Relaxed structures: Ti8CN4

One point defect at a time was put into Ti8CN4: N vacancy (site 2 of 2); Ti vacancy (3-fold site). The perfect cell has 26 atoms. Its lattice was held, and the atoms relaxed.

Ti8CN4 (R-3m), relaxed in r2SCAN:
{"group": "R-3m", "cell": {"a": 5.982, "c": 14.672}, "sites": [["C", "3a", 0, 0, 0], ["N", "3b", 0, 0, 0.5], ["N", "9d", 0, 0.5, 0.5], ["Ti", "6c", 0, 0, 0.2457], ["Ti", "18h", 0.0059, 0.5029, 0.7538]]}

A neutral N vacancy (site 2 of 2) in Ti8CN4 (R-3m), 26-atom cell, relaxed in r2SCAN:
{"group": "C2/m", "cell": {"a": 10.361, "b": 5.982, "c": 10.373, "beta": 109.45}, "sites": [["C", "4i", 0.2482, 0.5, 0.7489], ["N", "2a", 0, 0, 0], ["N", "2b", 0, 0.5, 0], ["N", "2c", 0, 0, 0.5], ["N", "4e", 0.25, 0.25, 0], ["N", "4f", 0.25, 0.25, 0.5], ["Ti", "4i", 0.1277, 0, 0.8831], ["Ti", "4i", 0.1281, 0.5, 0.8785], ["Ti", "4i", 0.132, 0, 0.3819], ["Ti", "4i", 0.1336, 0.5, 0.3801], ["Ti", "8j", 0.1241, 0.2486, 0.6225], ["Ti", "8j", 0.1256, 0.245, 0.1195]]}

A neutral N vacancy (site 2 of 2) in Ti8CN4 (R-3m), 26-atom cell, relaxed in PBEsol:
{"group": "C2/m", "cell": {"a": 10.3, "b": 5.947, "c": 10.288, "beta": 109.5}, "sites": [["C", "4i", 0.2479, 0, 0.2487], ["N", "2b", 0, 0.5, 0], ["N", "2c", 0, 0, 0.5], ["N", "2d", 0, 0.5, 0.5], ["N", "4e", 0.25, 0.25, 0], ["N", "4f", 0.25, 0.25, 0.5], ["Ti", "4i", 0.1274, 0.5, 0.3824], ["Ti", "4i", 0.1287, 0, 0.3793], ["Ti", "4i", 0.1323, 0.5, 0.8824], ["Ti", "4i", 0.1332, 0, 0.8788], ["Ti", "8j", 0.1245, 0.251, 0.1216], ["Ti", "8j", 0.1254, 0.2553, 0.6189]]}

A neutral Ti vacancy (3-fold site) in Ti8CN4 (R-3m), 26-atom cell, relaxed in r2SCAN:
{"group": "R3m", "cell": {"a": 5.982, "c": 29.345}, "sites": [["C", "3a", 0, 0, 0.0007], ["C", "3a", 0, 0, 0.4991], ["N", "3a", 0, 0, 0.2472], ["N", "3a", 0, 0, 0.7521], ["N", "9b", 0.0011, 0.5006, 0.2505], ["N", "9b", 0.1736, 0.3471, 0.082], ["Ti", "3a", 0, 0, 0.3729], ["Ti", "3a", 0, 0, 0.6243], ["Ti", "3a", 0, 0, 0.8774], ["Ti", "9b", 0.0055, 0.5028, 0.6234], ["Ti", "9b", 0.0134, 0.5067, 0.1218], ["Ti", "9b", 0.1714, 0.3427, 0.2107], ["Ti", "9b", 0.1735, 0.3469, 0.7127]]}

A neutral Ti vacancy (3-fold site) in Ti8CN4 (R-3m), 26-atom cell, relaxed in PBEsol:
{"group": "R3m", "cell": {"a": 5.947, "c": 29.093}, "sites": [["C", "3a", 0, 0, 0.0007], ["C", "3a", 0, 0, 0.4992], ["N", "3a", 0, 0, 0.248], ["N", "3a", 0, 0, 0.7517], ["N", "9b", 0.0013, 0.5006, 0.2504], ["N", "9b", 0.1729, 0.3458, 0.0822], ["Ti", "3a", 0, 0, 0.3733], ["Ti", "3a", 0, 0, 0.6241], ["Ti", "3a", 0, 0, 0.8774], ["Ti", "9b", 0.0062, 0.5031, 0.6232], ["Ti", "9b", 0.013, 0.5065, 0.1218], ["Ti", "9b", 0.1711, 0.3422, 0.2107], ["Ti", "9b", 0.1733, 0.3466, 0.7126]]}
